Relaxed structures: BaBiO3

The amount of Pb in BaBiO3 was varied, by putting it in place of one Bi atom (site 1 of 2) in cells of 40 and 20 atoms. In each cell the atoms and the lattice relaxed.

Pb substituting for Bi (site 1 of 2) in BaBiO3 (C2/m), 12.5% Pb, relaxed in PBEsol (VASP):
{"group": "C2/m", "cell": {"a": 12.338, "b": 12.237, "c": 10.591, "beta": 125.39}, "sites": [["Ba", "4i", 0.128, 0, 0.7503], ["Ba", "4i", 0.1331, 0.5, 0.7539], ["Ba", "8j", 0.128, 0.2484, 0.2491], ["Bi", "2b", 0, 0.5, 0], ["Bi", "4e", 0.25, 0.25, 0], ["Bi", "4h", 0, 0.2507, 0.5], ["Bi", "4i", 0.2492, 0.5, 0.5001], ["O", "4i", 0.0881, 0.5, 0.2579], ["O", "4i", 0.0889, 0, 0.2524], ["O", "8j", 0.091, 0.2518, 0.7555], ["O", "8j", 0.1459, 0.1258, 0.0399], ["O", "8j", 0.1487, 0.1226, 0.5397], ["O", "8j", 0.1497, 0.3732, 0.0432], ["O", "8j", 0.152, 0.3771, 0.5462], ["Pb", "2a", 0, 0, 0]]}

Pb substituting for Bi (site 1 of 2) in BaBiO3 (C2/m), 25% Pb, relaxed in PBEsol (VASP):
{"group": "C2/m", "cell": {"a": 10.604, "b": 6.106, "c": 10.581, "beta": 108.93}, "sites": [["Ba", "4i", 0.1273, 0, 0.3756], ["Ba", "4i", 0.1303, 0.5, 0.8808], ["Bi", "2d", 0, 0.5, 0.5], ["Bi", "4i", 0.2483, 0.5, 0.2493], ["O", "4i", 0.0878, 0.5, 0.3333], ["O", "4i", 0.0919, 0, 0.8396], ["O", "8j", 0.1458, 0.2506, 0.1059], ["O", "8j", 0.1488, 0.2467, 0.6081], ["Pb", "2a", 0, 0, 0]]}
